Relaxed structures: ZrAuGa

In ZrAuGa, every Ga atom was replaced by Al, Ge, In or Pb. Each began in the structure of ZrAuGa, and the atoms and the lattice relaxed within its symmetry.

ZrAuGa (P-6m2), relaxed in rev-vdW-DF2 (VASP):
{"group": "P-6m2", "cell": {"a": 4.358, "c": 6.729}, "sites": [["Au", "2h", "1/3", "2/3", 0.2145], ["Ga", "2i", "2/3", "1/3", 0.2855], ["Zr", "1a", 0, 0, 0], ["Zr", "1b", 0, 0, 0.5]]}

ZrAuGa (P-6m2), relaxed in HSE06 (our DFT code):
{"group": "P-6m2", "cell": {"a": 4.348, "c": 6.764}, "sites": [["Au", "2h", "1/3", "2/3", 0.2125], ["Ga", "2i", "2/3", "1/3", 0.2868], ["Zr", "1a", 0, 0, 0], ["Zr", "1b", 0, 0, 0.5]]}

ZrAuAl (P-6m2), relaxed in rev-vdW-DF2 (VASP):
{"group": "P-6m2", "cell": {"a": 4.419, "c": 6.541}, "sites": [["Al", "2i", "2/3", "1/3", 0.2646], ["Au", "2h", "1/3", "2/3", 0.2367], ["Zr", "1a", 0, 0, 0], ["Zr", "1b", 0, 0, 0.5]]}

ZrAuAl (P-6m2), relaxed in r2SCAN+SOC (our DFT code):
{"group": "P-6m2", "cell": {"a": 4.339, "c": 6.849}, "sites": [["Al", "2i", "2/3", "1/3", 0.2788], ["Au", "2h", "1/3", "2/3", 0.2146], ["Zr", "1a", 0, 0, 0], ["Zr", "1b", 0, 0, 0.5]]}

ZrAuAl (P-6m2), relaxed in HSE06 (our DFT code):
{"group": "P-6m2", "cell": {"a": 4.352, "c": 6.799}, "sites": [["Al", "2i", "2/3", "1/3", 0.2778], ["Au", "2h", "1/3", "2/3", 0.2156], ["Zr", "1a", 0, 0, 0], ["Zr", "1b", 0, 0, 0.5]]}

ZrAuGe (P-6m2), relaxed in PBEsol (our DFT code):
{"group": "P-6m2", "cell": {"a": 4.39, "c": 6.426}, "sites": [["Au", "2h", "1/3", "2/3", 0.2281], ["Ge", "2i", "2/3", "1/3", 0.2624], ["Zr", "1a", 0, 0, 0], ["Zr", "1b", 0, 0, 0.5]]}

ZrAuGe (P-6m2), relaxed in rev-vdW-DF2 (VASP):
{"group": "P-6m2", "cell": {"a": 4.438, "c": 6.461}, "sites": [["Au", "2h", "1/3", "2/3", 0.2272], ["Ge", "2i", "2/3", "1/3", 0.263], ["Zr", "1a", 0, 0, 0], ["Zr", "1b", 0, 0, 0.5]]}

ZrAuGe (P-6m2), relaxed in r2SCAN+SOC (our DFT code):
{"group": "P-6m2", "cell": {"a": 4.398, "c": 6.545}, "sites": [["Au", "2h", "1/3", "2/3", 0.2247], ["Ge", "2i", "2/3", "1/3", 0.2646], ["Zr", "1a", 0, 0, 0], ["Zr", "1b", 0, 0, 0.5]]}

ZrAuGe (P-6m2), relaxed in HSE06 (our DFT code):
{"group": "P-6m2", "cell": {"a": 4.401, "c": 6.51}, "sites": [["Au", "2h", "1/3", "2/3", 0.226], ["Ge", "2i", "2/3", "1/3", 0.2642], ["Zr", "1a", 0, 0, 0], ["Zr", "1b", 0, 0, 0.5]]}

ZrAuIn (P-6m2), relaxed in PBEsol (our DFT code) (doubtful: the cell's symmetry or starting geometry may have kept it from a lower structure):
{"group": "P-6m2", "cell": {"a": 4.663, "c": 3.153}, "sites": [["Au", "1d", "1/3", "2/3", 0.5], ["In", "1f", "2/3", "1/3", 0.5], ["Zr", "1a", 0, 0, 0]]}

ZrAuIn (P-6m2), relaxed in rev-vdW-DF2 (VASP) (doubtful: the cell's symmetry or starting geometry may have kept it from a lower structure):
{"group": "P-6m2", "cell": {"a": 4.703, "c": 3.17}, "sites": [["Au", "1d", "1/3", "2/3", 0.5], ["In", "1f", "2/3", "1/3", 0.5], ["Zr", "1a", 0, 0, 0]]}

ZrAuIn (P-6m2), relaxed in r2SCAN+SOC (our DFT code) (doubtful: the cell's symmetry or starting geometry may have kept it from a lower structure):
{"group": "P-6m2", "cell": {"a": 4.682, "c": 3.201}, "sites": [["Au", "1d", "1/3", "2/3", 0.5], ["In", "1f", "2/3", "1/3", 0.5], ["Zr", "1a", 0, 0, 0]]}

ZrAuIn (P-6m2), relaxed in HSE06 (our DFT code) (doubtful: the cell's symmetry or starting geometry may have kept it from a lower structure):
{"group": "P-6m2", "cell": {"a": 4.697, "c": 3.188}, "sites": [["Au", "1d", "1/3", "2/3", 0.5], ["In", "1f", "2/3", "1/3", 0.5], ["Zr", "1a", 0, 0, 0]]}

ZrAuPb (P-6m2), unstable to distortion according to a learned potential, relaxed in PBEsol (our DFT code):
{"group": "P-6m2", "cell": {"a": 4.723, "c": 6.615}, "sites": [["Au", "2h", "1/3", "2/3", 0.2109], ["Pb", "2i", "2/3", "1/3", 0.2606], ["Zr", "1a", 0, 0, 0], ["Zr", "1b", 0, 0, 0.5]]}

ZrAuPb (P-6m2), unstable to distortion according to a learned potential, relaxed in rev-vdW-DF2 (VASP):
{"group": "P-6m2", "cell": {"a": 4.77, "c": 6.642}, "sites": [["Au", "2h", "1/3", "2/3", 0.2121], ["Pb", "2i", "2/3", "1/3", 0.2599], ["Zr", "1a", 0, 0, 0], ["Zr", "1b", 0, 0, 0.5]]}

ZrAuPb (P-6m2), unstable to distortion according to a learned potential, relaxed in r2SCAN+SOC (our DFT code):
{"group": "P-6m2", "cell": {"a": 4.729, "c": 6.736}, "sites": [["Au", "2h", "1/3", "2/3", 0.2058], ["Pb", "2i", "2/3", "1/3", 0.2645], ["Zr", "1a", 0, 0, 0], ["Zr", "1b", 0, 0, 0.5]]}

ZrAuPb (P-6m2), unstable to distortion according to a learned potential, relaxed in HSE06 (our DFT code):
{"group": "P-6m2", "cell": {"a": 4.737, "c": 6.697}, "sites": [["Au", "2h", "1/3", "2/3", 0.2088], ["Pb", "2i", "2/3", "1/3", 0.2627], ["Zr", "1a", 0, 0, 0], ["Zr", "1b", 0, 0, 0.5]]}

ZrAuPb (P-6m2), held on the lattice of ZrAuGa, relaxed in r2SCAN (our DFT code):
{"group": "P-6m2", "cell": {"a": 4.344, "c": 6.794}, "sites": [["Au", "2h", "1/3", "2/3", 0.2016], ["Pb", "2i", "2/3", "1/3", 0.2748], ["Zr", "1a", 0, 0, 0], ["Zr", "1b", 0, 0, 0.5]]}

ZrAuPb (P-6m2), held on the lattice of ZrAuGa, relaxed in PBEsol (our DFT code):
{"group": "P-6m2", "cell": {"a": 4.33, "c": 6.677}, "sites": [["Au", "2h", "1/3", "2/3", 0.2047], ["Pb", "2i", "2/3", "1/3", 0.2723], ["Zr", "1a", 0, 0, 0], ["Zr", "1b", 0, 0, 0.5]]}

ZrAuPb (P-6m2), held on the lattice of ZrAuGa, relaxed in rev-vdW-DF2 (VASP):
{"group": "P-6m2", "cell": {"a": 4.358, "c": 6.729}, "sites": [["Au", "2h", "1/3", "2/3", 0.2051], ["Pb", "2i", "2/3", "1/3", 0.2721], ["Zr", "1a", 0, 0, 0], ["Zr", "1b", 0, 0, 0.5]]}

ZrAuPb (P-6m2), held on the lattice of ZrAuGa, relaxed in r2SCAN+SOC (our DFT code):
{"group": "P-6m2", "cell": {"a": 4.332, "c": 6.806}, "sites": [["Au", "2h", "1/3", "2/3", 0.2001], ["Pb", "2i", "2/3", "1/3", 0.2756], ["Zr", "1a", 0, 0, 0], ["Zr", "1b", 0, 0, 0.5]]}

ZrAuPb (P-6m2), held on the lattice of ZrAuGa, relaxed in HSE06 (our DFT code):
{"group": "P-6m2", "cell": {"a": 4.348, "c": 6.764}, "sites": [["Au", "2h", "1/3", "2/3", 0.2033], ["Pb", "2i", "2/3", "1/3", 0.2734], ["Zr", "1a", 0, 0, 0], ["Zr", "1b", 0, 0, 0.5]]}
